Orthorhombic ZrTaSi4 from first principles

This crystal was derived from ZrTiSi4 (Amm2; itself made from TiSi2 by substitution) by replacing Ti by Ta.

PBEsol: plane-wave DFT (GPAW), gave the structure
SevenNet-0: machine-learned potential, relaxed for itself

Computing times, on virtual CPUs of a shared server
Method | k-points | One run
PBEsol (GPAW) | 11×11×11 | 3.3 min on 8 CPUs
SCAN (VASP) | 11×11×11 | not given
SevenNet-0 | n/a | under 1 s on 1 CPU
One run is the wall time to compute the 6-atom cell from scratch, at fixed geometry with those k-points, plus any analysis of its bands, orbitals and charges, which differs between methods.

The density of states is a broadened average over interpolated bands, and can be 20% or more from the value at the Fermi level itself.

The crystal is orthorhombic (Amm2). Its primitive cell in extended XYZ format, in Å:
6
Lattice="0 -3.6143 0 -3.6305 0 0 0 1.8072 -7.0773" pbc="T T T"
Si -1.815 -1.807 -0.859
Si 0 0 -6.34
Si -1.815 0 -3.48
Si 0 -1.807 -3.486
Ta 0 0 -1.486
Zr -1.815 -1.807 -5.58

Property | Method and value
Formation energy (eV/atom) | PBEsol gives −0.552, SevenNet-0 gives −0.544
Volume per atom (Å³) | PBEsol gives 15.48, SevenNet-0 gives 15.99
Bulk modulus (GPa) | SevenNet-0 gives 150
Density of states at E_F (states/eV per atom) | PBEsol gives 0.45

It has no band gap in PBEsol, and the states at the Fermi level are mainly Ta d, Zr d and Si p.

At 0 K, SevenNet-0 finds no imaginary vibration in a supercell of 24 atoms.